Relaxed structures: SnPt2Se6

A uniaxial stress strained SnPt2Se6 along [0001]. Positive strain is tensile. Indices refer to the conventional cell of the ordered crystal (P-3m1). The atoms and the rest of the lattice relaxed, so that the only stress is the imposed one.

SnPt2Se6 (P-3m1), +1% uniaxial strain along [0001], relaxed in PBE+D3(BJ) (VASP):
{"group": "P-3m1", "cell": {"a": 3.79, "c": 15.765}, "sites": [["Pt", "2c", 0, 0, 0.1524], ["Se", "2d", "1/3", "2/3", 0.0723], ["Se", "2d", "1/3", "2/3", 0.3972], ["Se", "2d", "1/3", "2/3", 0.7664], ["Sn", "1b", 0, 0, 0.5]]}

SnPt2Se6 (P-3m1), +2% uniaxial strain along [0001], relaxed in PBE+D3(BJ) (VASP):
{"group": "P-3m1", "cell": {"a": 3.784, "c": 15.921}, "sites": [["Pt", "2c", 0, 0, 0.1519], ["Se", "2d", "1/3", "2/3", 0.0724], ["Se", "2d", "1/3", "2/3", 0.3981], ["Se", "2d", "1/3", "2/3", 0.7674], ["Sn", "1b", 0, 0, 0.5]]}

SnPt2Se6 (P-3m1), +3% uniaxial strain along [0001], relaxed in PBE+D3(BJ) (VASP):
{"group": "P-3m1", "cell": {"a": 3.779, "c": 16.078}, "sites": [["Pt", "2c", 0, 0, 0.1514], ["Se", "2d", "1/3", "2/3", 0.0724], ["Se", "2d", "1/3", "2/3", 0.3989], ["Se", "2d", "1/3", "2/3", 0.7684], ["Sn", "1b", 0, 0, 0.5]]}

SnPt2Se6 (P-3m1), +3% uniaxial strain along [0001], other dimensions held, relaxed in PBE+D3(BJ) (VASP):
{"group": "P-3m1", "cell": {"a": 3.796, "c": 16.078}, "sites": [["Pt", "2c", 0, 0, 0.1512], ["Se", "2d", "1/3", "2/3", 0.0727], ["Se", "2d", "1/3", "2/3", 0.3992], ["Se", "2d", "1/3", "2/3", 0.7691], ["Sn", "1b", 0, 0, 0.5]]}
